Relaxed structures from a DFT study of As on S's site in CdS (F-43m)

They can include metastable forms and reference structures, such as a clean host or a free molecule. Learned potentials proposed many of the starting structures, and made any amorphous part.

A periodic cell (AsCd64S63, charge +1), relaxed in r2SCAN:
128
Lattice="-11.755 0 11.755 0 11.755 11.755 -11.755 11.755 0" pbc="T T T"
Cd -8.818 8.814 0.002
Cd -2.961 5.899 2.949
Cd -5.866 8.798 2.956
Cd -8.799 11.728 2.982
S -4.4 4.388 4.407
S -7.338 7.323 4.415
S -10.277 10.24 4.441
S -13.175 13.229 4.363
Cd -5.871 5.864 5.881
Cd -0.012 5.902 5.905
Cd -14.691 8.817 5.876
Cd -8.795 8.791 5.897
Cd -2.943 8.813 5.879
Cd -11.733 11.748 5.877
Cd -5.854 11.74 5.901
Cd -14.68 14.682 5.865
Cd -8.788 14.676 5.893
S -10.299 7.345 7.344
S -4.408 7.333 7.347
S -13.228 10.297 7.338
S -16.163 13.218 7.348
S -10.284 13.221 7.347
S -13.223 16.144 7.342
S -7.346 4.39 7.351
S -7.343 10.276 7.353
Cd -8.802 5.905 8.787
Cd -2.946 5.863 8.811
Cd -17.635 8.817 8.819
Cd -11.756 8.828 8.812
Cd -5.873 8.814 8.813
Cd -0.023 8.792 8.797
Cd -2.962 11.741 8.792
Cd -14.688 11.756 8.825
Cd -8.811 11.754 8.819
Cd -17.647 14.683 8.829
Cd -11.747 14.692 8.825
Cd -5.875 14.693 8.818
Cd -8.812 17.628 8.822
S -10.312 4.451 10.237
S -7.345 7.342 10.286
S -13.239 7.363 10.274
S -16.177 10.299 10.286
S -10.286 10.284 10.284
S -4.412 10.276 10.284
S -19.151 13.232 10.333
S -13.222 13.222 10.288
S -7.345 13.222 10.285
S -16.171 16.144 10.287
S -10.283 16.161 10.288
S -13.233 19.078 10.279
Cd -8.824 3.083 11.737
Cd -11.767 5.911 11.743
Cd -5.856 5.899 11.743
Cd -2.952 8.797 11.736
Cd -0.021 11.731 11.713
Cd -2.947 14.679 11.734
Cd -14.7 8.83 11.754
Cd -8.815 8.824 11.753
Cd -17.64 11.753 11.777
Cd -11.752 11.757 11.758
Cd -5.879 11.755 11.751
Cd -14.686 14.693 11.762
Cd -8.816 14.692 11.755
Cd -11.753 17.63 11.757
Cd -5.882 17.628 11.752
S -13.253 4.435 13.206
S -16.165 7.344 13.213
S -10.285 7.344 13.225
S -19.084 10.255 13.238
S -13.226 10.285 13.225
S -7.344 10.284 13.224
As -22.038 13.192 13.226
S -16.165 13.223 13.224
S -10.285 13.223 13.225
S -4.406 13.222 13.225
S -19.07 16.191 13.243
S -13.222 16.161 13.226
S -7.349 16.161 13.223
S -16.16 19.099 13.235
S -10.286 19.098 13.224
S -13.242 22.008 13.211
Cd -11.751 3.082 14.716
Cd -8.801 5.912 14.703
Cd -11.756 8.825 14.694
Cd -5.871 8.83 14.694
Cd -14.693 11.756 14.697
Cd -8.819 11.757 14.69
Cd -2.933 11.751 14.671
Cd -17.626 14.679 14.714
Cd -11.756 14.693 14.693
Cd -5.886 14.693 14.686
Cd -14.69 17.627 14.697
Cd -8.819 17.631 14.692
Cd -11.755 20.568 14.693
S -13.223 7.341 16.163
S -16.158 10.276 16.164
S -10.285 10.284 16.165
S -19.065 13.204 16.2
S -13.226 13.222 16.163
S -7.348 13.222 16.161
S -22.009 16.202 16.209
S -16.163 16.165 16.166
S -10.288 16.162 16.161
S -19.086 19.118 16.175
S -13.227 19.1 16.163
S -16.148 22.053 16.164
Cd -8.814 8.829 17.636
Cd -11.76 11.756 17.63
Cd -5.884 11.757 17.623
Cd -14.696 14.693 17.631
Cd -8.824 14.693 17.624
Cd -17.627 17.635 17.637
Cd -11.759 17.629 17.627
S -13.227 10.275 19.095
S -16.163 13.23 19.102
S -10.286 13.222 19.102
S -19.094 16.166 19.108
S -13.232 16.166 19.096
S -22.026 19.099 19.104
S -16.163 19.11 19.103
S -19.098 22.053 19.113
Cd -8.837 11.751 20.572
Cd -11.78 14.68 20.558
Cd -14.698 17.635 20.566
S -13.262 13.205 22.003
S -16.163 16.166 22.038
S -19.1 19.101 22.042
S -22.05 21.997 22.009

A periodic cell (AsCd27S26, charge +1), relaxed in r2SCAN:
54
Lattice="-8.8163 0 8.8163 0 8.8163 8.8163 -8.8163 8.8163 0" pbc="T T T"
Cd -11.626 8.855 2.891
Cd -3.112 5.881 2.99
Cd -5.66 8.426 3.294
S -10.033 10.299 4.252
S -4.443 4.29 4.491
S -7.305 7.109 4.607
Cd -11.508 11.733 5.739
Cd -3.112 8.738 5.832
Cd -14.626 8.815 5.85
Cd -8.77 8.817 5.873
Cd -5.948 11.777 5.868
Cd -5.823 5.621 6.11
S -12.917 10.168 7.181
S -10.215 7.278 7.296
S -10.204 13.212 7.329
S -4.434 7.234 7.429
S -7.309 10.244 7.361
S -7.541 3.965 7.751
Cd -11.626 8.714 8.82
Cd -8.794 11.717 8.817
Cd -3.06 11.754 8.794
Cd -5.953 14.659 8.759
Cd -11.497 14.819 8.818
Cd -8.929 5.83 8.901
Cd -5.9 8.768 8.869
Cd -13.844 11.529 9.018
As -7.487 2.265 9.41
S -13.309 7.359 10.22
S -10.03 16.306 10.242
S -10.529 4.463 10.301
S -7.374 7.269 10.294
S -10.249 10.23 10.305
S -4.417 10.23 10.308
S -7.319 13.171 10.29
S -12.925 13.374 10.359
Cd -8.756 3.128 11.543
Cd -14.628 14.707 11.742
Cd -8.769 14.679 11.716
Cd -8.812 8.748 11.796
Cd -11.628 11.737 11.813
Cd -5.903 11.678 11.771
S -10.383 7.314 13.215
S -13.3 10.317 13.155
S -16.142 13.254 13.171
S -10.222 13.254 13.249
S -13.138 16.209 13.153
S -7.372 10.242 13.266
Cd -8.812 5.891 14.623
Cd -8.93 11.659 14.696
Cd -11.777 14.709 14.661
S -10.539 10.253 16.054
S -13.267 13.241 16.103
S -16.141 16.155 16.075
Cd -8.781 8.963 17.355

A periodic cell (AsCd64S63, charge +3), relaxed in r2SCAN:
128
Lattice="-11.755 0 11.755 0 11.755 11.755 -11.755 11.755 0" pbc="T T T"
Cd -3.011 5.886 2.897
Cd -5.646 8.536 3.247
Cd -0.351 3.283 3.277
Cd -8.462 11.563 3.593
S -4.448 4.413 4.413
S -7.462 7.354 4.418
S -13.259 13.194 4.427
S -10.345 10.288 4.476
Cd -0.029 5.85 5.846
Cd -3.014 2.904 5.888
Cd -11.759 5.891 5.872
Cd -5.969 5.857 5.865
Cd -14.685 8.838 5.875
Cd -2.975 8.787 5.86
Cd -8.857 8.836 5.979
Cd -11.779 11.799 5.973
Cd -8.808 14.748 5.998
Cd -5.753 11.792 6.074
S -4.465 7.314 7.316
S -13.264 16.135 7.316
S -7.469 4.414 7.355
S -10.35 7.385 7.376
S -13.264 10.318 7.379
S -7.342 10.308 7.367
S -16.228 13.187 7.379
S -10.284 13.248 7.382
Cd -5.665 3.242 8.552
Cd -0.145 8.619 8.612
Cd -14.689 5.887 8.826
Cd -2.971 5.864 8.787
Cd -8.863 5.987 8.824
Cd -5.858 8.827 8.82
Cd -11.78 14.724 8.832
Cd -8.817 17.624 8.816
Cd -11.8 8.866 8.857
Cd -14.706 11.766 8.869
Cd -8.819 11.773 8.856
Cd -5.849 14.702 8.853
S -10.354 4.481 10.281
S -13.268 7.387 10.31
S -7.346 7.371 10.3
S -16.24 10.298 10.294
S -10.295 10.302 10.3
S -4.389 10.291 10.286
S -13.234 13.233 10.297
S -7.335 13.234 10.29
S -16.196 16.175 10.339
S -10.287 16.165 10.281
S -13.271 19.053 10.267
S -19.624 13.046 10.592
Cd -8.469 3.624 11.57
Cd -8.977 20.429 11.584
Cd -2.837 8.907 11.731
Cd -5.881 11.752 11.745
Cd -2.924 14.619 11.724
Cd -8.832 14.679 11.745
Cd -11.787 17.603 11.734
Cd -5.903 17.565 11.729
Cd -11.784 5.984 11.789
Cd -5.741 6.096 11.778
Cd -14.708 8.877 11.761
Cd -8.818 8.861 11.769
Cd -17.579 11.792 11.755
Cd -11.753 11.774 11.771
Cd -14.669 14.697 11.768
As -20.859 12.556 12.493
S -19.649 10.651 13.001
S -13.259 4.428 13.185
S -16.224 7.373 13.179
S -10.285 7.383 13.244
S -13.234 10.296 13.232
S -7.335 10.294 13.23
S -16.185 13.229 13.224
S -10.295 13.233 13.232
S -4.405 13.217 13.212
S -7.354 16.14 13.219
S -13.242 16.166 13.236
S -10.315 19.072 13.211
S -13.079 22.135 13.166
S -18.916 16.365 13.34
S -16.034 19.224 13.26
Cd -2.916 11.735 14.606
Cd -8.852 17.583 14.644
Cd -11.755 20.575 14.65
Cd -8.807 6.004 14.742
Cd -11.781 8.832 14.72
Cd -5.847 8.864 14.698
Cd -8.833 11.748 14.675
Cd -14.671 11.773 14.686
Cd -17.532 14.738 14.728
Cd -11.764 14.7 14.692
Cd -5.879 14.679 14.675
Cd -14.646 17.677 14.719
S -13.266 7.314 16.134
S -7.356 13.223 16.137
S -21.971 16.15 16.147
S -16.108 22.076 16.146
S -16.197 10.342 16.171
S -10.29 10.282 16.162
S -13.246 13.24 16.158
S -16.099 16.204 16.192
S -10.305 16.172 16.163
S -19.043 19.143 16.186
S -13.184 19.153 16.174
S -18.929 13.345 16.344
Cd -8.818 8.82 17.617
Cd -11.796 11.736 17.59
Cd -5.895 11.741 17.556
Cd -8.86 14.652 17.57
Cd -17.597 17.653 17.644
Cd -14.646 14.733 17.662
S -13.277 10.268 19.046
S -22.014 19.017 19.015
S -10.326 13.218 19.057
S -19.043 16.192 19.136
S -13.188 16.191 19.136
S -16.128 19.117 19.107
S -19.068 22.037 19.068
S -16.042 13.269 19.204
Cd -8.966 11.602 20.402
Cd -17.644 20.543 20.534
Cd -14.606 11.74 20.641
Cd -11.762 14.667 20.554
S -22.122 21.795 21.772
S -19.074 19.082 22.034
S -13.098 13.184 22.107
S -16.114 16.155 22.065
Cd -23.263 23.4 23.359

A periodic cell (AsCd64S63, charge +2, atomic moments summing to 0.5 μB), relaxed in r2SCAN:
128
Lattice="-11.755 0 11.755 0 11.755 11.755 -11.755 11.755 0" pbc="T T T"
Cd -2.957 5.85 2.921
Cd -11.729 8.862 2.914
Cd -5.8 8.677 3.031
Cd -0.255 3.236 3.195
S -4.402 4.378 4.422
S -10.264 10.36 4.363
S -13.201 13.183 4.388
S -7.378 7.305 4.454
Cd -11.766 5.921 5.85
Cd -8.815 8.877 5.846
Cd -5.883 5.861 5.876
Cd -2.94 8.748 5.882
Cd -14.694 8.834 5.876
Cd -11.721 11.744 5.919
Cd -5.827 11.721 5.92
Cd -14.672 14.655 5.862
Cd -8.777 14.654 5.936
Cd -11.732 17.605 5.903
S -10.333 7.444 7.298
S -13.234 16.134 7.348
S -7.431 4.413 7.367
S -4.431 7.306 7.376
S -13.252 10.327 7.352
S -7.352 10.292 7.36
S -16.169 13.205 7.356
S -10.286 13.226 7.373
Cd -5.588 3.259 8.529
Cd -8.845 6.044 8.747
Cd -0.091 8.679 8.744
Cd -17.651 8.829 8.835
Cd -5.881 8.832 8.822
Cd -11.786 8.865 8.831
Cd -2.984 11.723 8.764
Cd -8.816 11.755 8.844
Cd -11.751 14.697 8.843
Cd -5.886 14.69 8.825
Cd -14.691 17.614 8.829
Cd -8.813 17.609 8.83
Cd -14.688 11.766 8.869
S -10.403 4.577 10.178
S -13.294 7.421 10.276
S -7.367 7.374 10.307
S -10.304 10.299 10.303
S -4.419 10.293 10.293
S -16.246 10.366 10.309
S -13.219 13.225 10.309
S -7.355 13.231 10.295
S -10.289 16.161 10.3
S -13.267 19.06 10.322
S -16.182 16.166 10.373
S -19.791 12.95 10.979
Cd -8.673 3.655 11.608
Cd -2.997 14.656 11.716
Cd -11.83 6.017 11.761
Cd -5.81 6.042 11.786
Cd -14.755 8.888 11.759
Cd -8.843 8.856 11.782
Cd -2.906 8.878 11.756
Cd -11.762 11.753 11.795
Cd -5.904 11.756 11.757
Cd -14.666 14.662 11.795
Cd -8.827 14.687 11.769
Cd -11.762 17.61 11.771
Cd -5.887 17.61 11.756
Cd -8.824 20.474 11.766
Cd -17.658 11.651 11.966
As -21.408 12.872 12.59
S -13.227 4.391 13.15
S -16.14 7.31 13.203
S -10.31 7.374 13.249
S -13.248 10.29 13.247
S -7.363 10.299 13.244
S -10.301 13.233 13.241
S -4.432 13.228 13.227
S -13.243 16.162 13.247
S -7.358 16.162 13.231
S -13.178 22.117 13.204
S -19.072 10.075 13.309
S -16.183 13.226 13.251
S -18.997 16.329 13.342
S -10.312 19.07 13.253
S -16.115 19.198 13.272
Cd -11.797 8.832 14.737
Cd -5.893 8.865 14.726
Cd -2.979 11.745 14.662
Cd -14.697 11.755 14.733
Cd -8.854 11.754 14.702
Cd -11.767 14.696 14.707
Cd -5.9 14.7 14.693
Cd -8.829 17.611 14.705
Cd -14.668 17.674 14.703
Cd -8.823 6.017 14.769
Cd -20.363 11.716 14.761
Cd -17.578 14.71 14.751
S -13.21 19.169 16.147
S -13.221 7.277 16.165
S -16.147 10.247 16.186
S -10.306 10.29 16.189
S -19.024 13.239 16.219
S -13.243 13.241 16.183
S -7.368 13.228 16.16
S -21.965 16.146 16.169
S -16.148 16.226 16.177
S -10.307 16.163 16.183
S -19.094 19.176 16.233
S -16.169 22.083 16.192
Cd -11.793 11.755 17.636
Cd -5.93 11.768 17.629
Cd -14.7 14.733 17.638
Cd -8.854 14.665 17.606
Cd -8.819 8.889 17.695
Cd -17.629 17.659 17.66
S -13.244 10.248 19.089
S -10.31 13.227 19.123
S -16.16 13.251 19.097
S -19.09 16.169 19.106
S -13.239 16.227 19.085
S -22.015 19.067 19.086
S -16.174 19.152 19.111
S -19.125 22.122 19.187
Cd -11.811 14.712 20.514
Cd -9.027 11.653 20.598
Cd -14.722 17.66 20.567
S -13.282 13.243 21.96
S -16.166 16.17 22.029
S -19.09 19.079 22.032
S -22.122 21.834 22.016
Cd -11.828 11.718 23.298

A periodic cell (AsCd27S26, charge +5), relaxed in HSE06:
54
Lattice="-8.8163 0 8.8163 0 8.8163 8.8163 -8.8163 8.8163 0" pbc="T T T"
Cd -5.889 5.835 0.078
Cd -8.761 5.835 2.943
Cd -3.105 6.063 3.224
Cd -5.596 8.559 3.265
Cd -0.269 3.21 3.463
S -10.292 10.195 4.447
S -4.363 4.317 4.474
S -7.346 7.301 4.484
Cd -5.631 6.041 5.752
Cd -3.062 8.576 5.776
Cd -8.78 8.841 5.96
Cd -11.669 11.676 5.967
Cd -5.889 11.707 5.974
Cd -8.72 14.6 5.978
S -10.341 7.377 7.313
S -13.19 10.187 7.337
S -7.333 10.262 7.4
S -10.25 13.184 7.397
S -4.351 7.29 7.476
S -7.567 4.139 7.582
Cd -5.35 3.209 8.539
Cd -0.285 8.29 8.534
Cd -8.822 6.206 8.799
Cd -3.279 11.767 8.824
Cd -11.702 8.833 8.877
Cd -5.897 8.825 8.851
Cd -8.787 11.733 8.868
Cd -11.67 14.603 8.927
As -8.601 2.708 9.001
S -10.014 4.121 10.052
S -13.188 7.314 10.32
S -7.313 7.341 10.329
S -4.432 10.244 10.331
S -10.259 10.259 10.316
S -7.33 13.198 10.321
S -13.194 13.206 10.389
S -10.285 16.131 10.384
Cd -8.805 8.816 11.739
Cd -2.988 8.806 11.777
Cd -11.693 11.698 11.762
Cd -5.882 11.752 11.753
Cd -14.68 14.728 11.779
S -7.306 10.232 13.192
S -10.331 13.27 13.193
S -13.222 16.15 13.227
S -10.174 7.293 13.303
S -13.153 10.285 13.325
S -16.065 13.21 13.274
Cd -8.808 11.765 14.331
Cd -5.864 8.799 14.644
Cd -11.777 14.711 14.686
S -13.264 13.275 16.143
S -16.069 16.127 16.17
S -10.039 10.506 16.4

A periodic cell (AsCd27S26, charge +4, net moment 1 μB), relaxed in HSE06:
54
Lattice="-8.8163 0 8.8163 0 8.8163 8.8163 -8.8163 8.8163 0" pbc="T T T"
Cd -0.339 3.21 3.183
Cd -2.834 5.719 3.166
Cd -5.592 8.649 3.523
S -4.571 4.447 4.406
S -7.446 7.395 4.421
S -10.395 10.296 4.448
Cd -2.865 3.199 5.714
Cd -0.101 5.809 5.775
Cd -5.971 6.004 5.92
Cd -8.853 8.898 5.933
Cd -5.928 11.797 5.93
Cd -2.925 8.883 5.973
S -7.462 4.496 7.313
S -10.321 7.354 7.312
S -4.421 7.378 7.351
S -7.369 10.311 7.351
S -10.35 13.245 7.377
S -13.585 10.154 7.595
Cd -0.243 8.55 8.468
Cd -5.599 3.654 8.572
Cd -6.051 14.522 8.666
Cd -8.858 5.983 8.848
Cd -5.917 8.839 8.804
Cd -11.543 8.878 8.78
Cd -3.021 11.748 8.811
Cd -8.837 11.763 8.793
Cd -2.9 6.025 8.851
As -14.9 9.432 9.263
S -13.666 7.732 10.013
S -10.381 4.462 10.253
S -7.368 7.371 10.283
S -10.289 10.32 10.296
S -4.452 10.295 10.261
S -7.397 13.218 10.273
S -10.23 16.254 10.316
S -13.124 13.364 10.377
Cd -8.837 8.82 11.724
Cd -3.012 8.858 11.704
Cd -5.938 11.724 11.684
Cd -8.827 14.69 11.719
Cd -5.929 5.957 11.763
Cd -11.684 11.806 11.759
S -10.358 7.402 13.218
S -7.407 10.31 13.178
S -16.174 13.195 13.176
S -10.282 13.284 13.22
S -13.22 16.179 13.197
S -13.133 10.418 13.323
Cd -6.025 8.729 14.473
Cd -8.843 11.783 14.619
Cd -11.794 14.71 14.661
S -16.216 16.058 16.002
S -13.224 13.242 16.147
S -10.257 10.374 16.183

A periodic cell (AsCd27S26, charge +3), relaxed in HSE06:
54
Lattice="-8.8163 0 8.8163 0 8.8163 8.8163 -8.8163 8.8163 0" pbc="T T T"
Cd -2.919 0.031 2.943
Cd -3.237 5.981 3.218
Cd -5.727 8.45 3.248
Cd -8.957 12.009 3.568
S -4.435 4.217 4.465
S -10.27 10.215 4.55
S -7.394 7.185 4.553
Cd -3.121 8.694 5.705
Cd -5.899 0.054 5.892
Cd -5.784 5.776 5.896
Cd -8.784 8.77 6.029
Cd -11.727 11.689 6.032
Cd -5.846 11.726 5.992
Cd -8.805 14.759 5.997
S -7.519 4.017 7.443
S -10.307 7.281 7.414
S -4.438 7.269 7.356
S -7.327 10.264 7.41
S -10.264 13.227 7.389
S -13.245 10.263 7.484
Cd -3.005 11.605 8.69
Cd -8.747 5.939 8.783
Cd -5.858 8.797 8.845
Cd -8.826 11.733 8.849
Cd -5.965 14.642 8.799
Cd -11.549 14.886 8.817
Cd -11.72 8.784 8.89
Cd -14.118 12.043 8.94
As -7.939 2.592 9.236
S -9.716 3.781 10.028
S -13.264 7.265 10.292
S -7.327 7.297 10.287
S -10.293 10.261 10.319
S -4.391 10.266 10.289
S -7.374 13.204 10.302
S -10.128 16.377 10.27
S -12.968 13.507 10.441
Cd -8.839 8.754 11.715
Cd -5.948 11.684 11.7
Cd -8.847 14.712 11.684
Cd -5.837 5.997 11.834
Cd -11.709 11.746 11.78
S -13.351 10.309 13.122
S -10.292 7.238 13.188
S -7.378 10.209 13.175
S -10.318 13.301 13.187
S -13.184 16.255 13.287
S -16.037 13.338 13.388
Cd -8.985 11.64 14.448
Cd -11.791 14.7 14.699
S -10.532 10.237 15.851
S -13.207 13.238 16.212
S -16.154 16.237 16.21
Cd -8.963 8.972 17.327

A periodic cell (AsCd27S26, charge +2, net moment 1 μB), relaxed in HSE06:
54
Lattice="-8.8163 0 8.8163 0 8.8163 8.8163 -8.8163 8.8163 0" pbc="T T T"
Cd -5.94 5.907 0.031
Cd -11.729 8.779 2.978
Cd -6.204 9.188 3.02
Cd -3.461 6.376 3.142
Cd -8.593 11.574 3.696
S -4.414 4.425 4.325
S -7.441 7.444 4.395
S -10.317 10.129 4.631
Cd -3.064 8.793 5.745
Cd -5.898 5.958 5.756
Cd -2.956 3 5.865
Cd -0.08 5.886 5.863
Cd -11.716 5.854 5.967
Cd -8.838 8.685 6.143
Cd -5.733 11.79 6.161
S -7.33 4.403 7.149
S -4.44 7.339 7.3
S -13.213 10.259 7.294
S -10.314 13.232 7.348
S -7.331 10.268 7.437
S -10.292 7.203 7.598
Cd -5.671 3.163 8.536
Cd -0.214 8.668 8.476
Cd -8.596 5.781 8.822
Cd -2.962 5.916 8.785
Cd -2.819 11.553 8.808
Cd -8.841 11.775 8.823
Cd -5.849 8.793 8.863
Cd -11.774 8.864 8.863
As -16.673 10.673 9.902
S -9.398 3.5 10.145
S -10.284 16.195 10.235
S -7.304 7.287 10.34
S -13.548 7.659 10.283
S -4.345 10.245 10.322
S -10.305 10.309 10.3
S -13.233 13.235 10.268
S -7.38 13.239 10.29
Cd -8.825 8.823 11.692
Cd -5.89 11.753 11.674
Cd -8.841 14.73 11.734
Cd -11.761 11.789 11.758
Cd -14.637 14.692 11.812
S -10.325 7.325 13.134
S -7.315 10.245 13.14
S -13.313 10.395 13.229
S -10.307 13.269 13.2
S -13.154 16.115 13.282
S -15.984 13.279 13.47
Cd -8.812 11.731 14.521
Cd -5.876 8.807 14.627
S -10.352 10.254 15.902
S -16.158 16.133 16.082
S -13.075 13.25 16.418

A periodic cell (AsCd27S26, charge +1), relaxed in HSE06:
54
Lattice="-8.8163 0 8.8163 0 8.8163 8.8163 -8.8163 8.8163 0" pbc="T T T"
Cd -5.934 5.914 0.023
Cd -11.728 8.757 2.989
Cd -6.29 9.236 2.979
Cd -3.446 6.397 3.124
Cd -8.563 11.511 3.617
S -4.393 4.436 4.301
S -7.439 7.44 4.391
S -10.314 10.123 4.629
Cd -5.876 5.977 5.739
Cd -2.954 2.998 5.858
Cd -0.049 5.896 5.863
Cd -11.713 5.847 5.984
Cd -8.842 8.668 6.139
Cd -5.727 11.782 6.142
S -7.294 4.448 7.118
S -4.42 7.351 7.289
S -13.212 10.299 7.298
S -10.295 13.23 7.328
S -7.33 10.262 7.434
S -10.284 7.195 7.615
Cd -5.797 3.092 8.651
Cd -0.168 8.717 8.652
Cd -8.603 5.712 8.847
Cd -2.966 5.893 8.77
Cd -11.788 8.878 8.839
Cd -2.771 11.551 8.845
Cd -8.839 11.774 8.821
Cd -5.844 8.782 8.859
As -16.581 10.685 9.879
S -9.408 3.529 10.124
S -7.299 7.28 10.331
S -13.556 7.675 10.281
S -4.344 10.232 10.325
S -10.304 10.307 10.3
S -13.213 13.247 10.258
S -7.376 13.238 10.294
S -10.328 16.132 10.26
Cd -8.806 8.825 11.686
Cd -5.884 11.748 11.679
Cd -11.78 11.793 11.756
Cd -14.624 14.674 11.803
Cd -8.853 14.715 11.756
S -10.311 7.332 13.132
S -7.312 10.25 13.153
S -13.322 10.369 13.213
S -10.311 13.242 13.224
S -13.17 16.107 13.308
S -15.994 13.255 13.449
Cd -11.853 8.82 14.567
Cd -8.794 11.738 14.579
Cd -5.871 8.821 14.666
S -10.322 10.228 15.937
S -16.176 16.155 16.115
S -13.075 13.225 16.428

A periodic cell (AsCd27S26, charge -1), relaxed in HSE06:
54
Lattice="-8.8163 0 8.8163 0 8.8163 8.8163 -8.8163 8.8163 0" pbc="T T T"
Cd -5.875 2.947 2.938
Cd -8.82 5.897 2.942
Cd -11.737 8.819 2.939
S -4.405 4.407 4.407
S -7.345 7.32 4.429
S -10.31 10.283 4.436
Cd -8.817 2.944 5.898
Cd -2.938 2.95 5.876
Cd -11.754 5.88 5.876
Cd -5.875 5.886 5.872
Cd -14.69 8.82 5.89
Cd -8.816 8.818 5.861
S -7.336 4.43 7.319
S -10.281 7.341 7.349
S -4.404 7.344 7.344
S -13.194 10.281 7.319
S -7.345 10.283 7.346
S -10.283 13.223 7.346
Cd -11.732 2.945 8.816
Cd -14.688 5.899 8.811
Cd -8.814 5.861 8.815
Cd -2.934 5.888 8.813
Cd -17.616 8.833 8.829
Cd -11.769 8.819 8.813
Cd -5.872 8.821 8.813
Cd -14.695 11.752 8.818
Cd -8.815 11.764 8.815
S -10.309 4.431 10.294
S -13.199 7.321 10.284
S -7.344 7.344 10.286
As -16.153 10.295 10.283
S -10.285 10.284 10.284
S -4.404 10.283 10.287
S -13.194 13.248 10.278
S -7.343 13.224 10.286
S -10.305 16.137 10.286
Cd -14.706 8.829 11.739
Cd -17.622 11.751 11.748
Cd -11.756 5.887 11.754
Cd -8.817 8.823 11.757
Cd -11.775 11.762 11.756
Cd -14.691 14.68 11.753
S -10.284 7.343 13.225
S -13.201 10.275 13.244
S -7.342 10.284 13.225
S -10.282 13.214 13.224
S -13.223 16.159 13.222
S -16.166 13.249 13.252
Cd -8.814 5.889 14.697
Cd -11.752 8.827 14.692
Cd -14.689 11.761 14.673
S -10.304 10.276 16.144
S -16.157 16.139 16.141
S -13.221 13.215 16.166

A periodic cell (AsCd27S26, net moment 1 μB), relaxed in HSE06:
54
Lattice="-8.8163 0 8.8163 0 8.8163 8.8163 -8.8163 8.8163 0" pbc="T T T"
Cd -2.911 0.01 2.914
Cd -8.819 5.881 2.938
Cd -2.934 5.869 2.943
Cd -5.864 8.777 2.969
S -4.395 4.378 4.411
S -7.344 7.302 4.435
S -10.237 10.308 4.365
Cd -5.885 0.009 5.893
Cd -11.751 5.884 5.878
Cd -5.857 5.866 5.877
Cd -0.008 5.865 5.875
Cd -8.795 8.826 5.859
Cd -2.936 8.804 5.877
Cd -11.752 11.726 5.878
S -7.386 4.435 7.321
S -10.304 7.391 7.331
S -7.341 10.283 7.347
S -10.287 13.195 7.339
S -4.405 7.328 7.351
S -13.267 10.311 7.391
Cd -5.882 3.094 8.821
Cd -14.69 5.88 8.812
Cd -8.834 5.929 8.795
Cd -11.776 8.829 8.837
Cd -5.874 8.819 8.812
Cd -0.016 8.772 8.775
Cd -8.811 11.755 8.82
Cd -11.75 14.682 8.804
S -10.299 4.427 10.246
S -13.206 7.31 10.291
S -7.344 7.349 10.286
As -16.158 10.228 10.279
S -10.283 10.283 10.29
S -4.403 10.283 10.282
S -7.345 13.222 10.286
S -13.197 13.252 10.328
S -10.302 16.125 10.277
Cd -5.883 11.755 11.75
Cd -8.807 3.092 11.766
Cd -5.853 5.932 11.773
Cd -8.818 8.818 11.758
Cd -11.755 11.735 11.776
S -10.28 7.326 13.223
S -13.205 10.257 13.244
S -7.346 10.28 13.228
S -10.291 13.221 13.227
S -13.196 16.205 13.239
S -16.112 13.252 13.251
Cd -14.667 11.736 14.698
Cd -8.838 11.739 14.689
S -10.3 10.26 16.144
S -16.158 16.12 16.132
S -13.214 13.221 16.159
Cd -11.753 11.737 17.609

A periodic cell (AsCd27S26, charge +1, net moment 2 μB), relaxed in HSE06:
54
Lattice="-8.8163 0 8.8163 0 8.8163 8.8163 -8.8163 8.8163 0" pbc="T T T"
Cd -5.887 5.886 0.018
Cd -8.796 5.885 2.926
Cd -2.948 5.879 2.947
Cd -0.15 3.089 3.083
Cd -5.751 8.802 3.078
S -4.4 4.385 4.408
S -7.336 7.339 4.416
S -10.285 10.245 4.414
Cd -2.934 2.947 5.878
Cd -11.752 5.881 5.877
Cd -5.859 5.878 5.864
Cd -8.791 8.803 5.903
Cd -2.935 8.759 5.876
Cd -5.859 11.753 5.916
Cd -8.82 14.692 5.888
S -7.376 4.415 7.322
S -10.287 7.344 7.347
S -13.217 10.246 7.341
S -10.281 13.206 7.348
S -4.41 7.318 7.36
S -7.341 10.279 7.353
Cd -5.745 3.088 8.652
Cd -8.812 5.912 8.816
Cd -11.732 8.805 8.84
Cd -5.873 8.821 8.815
Cd -8.808 11.751 8.822
Cd -2.973 11.759 8.804
Cd -11.74 14.692 8.81
S -10.297 4.41 10.258
S -13.221 7.346 10.299
S -7.344 7.349 10.285
As -16.147 10.209 10.296
S -10.278 10.279 10.288
S -4.408 10.28 10.284
S -13.217 13.215 10.307
S -7.343 13.215 10.286
S -10.273 16.169 10.276
Cd -5.88 5.909 11.749
Cd -2.96 8.808 11.734
Cd -5.881 11.753 11.748
Cd -8.816 8.821 11.755
Cd -11.723 11.752 11.765
S -10.27 7.317 13.217
S -7.346 10.28 13.219
S -16.131 13.218 13.237
S -10.279 13.251 13.208
S -13.219 16.156 13.222
S -13.158 10.31 13.29
Cd -8.829 11.761 14.648
Cd -5.893 8.807 14.664
S -10.346 10.32 16.096
S -13.231 13.251 16.173
S -16.164 16.164 16.165
Cd -8.949 8.807 17.483
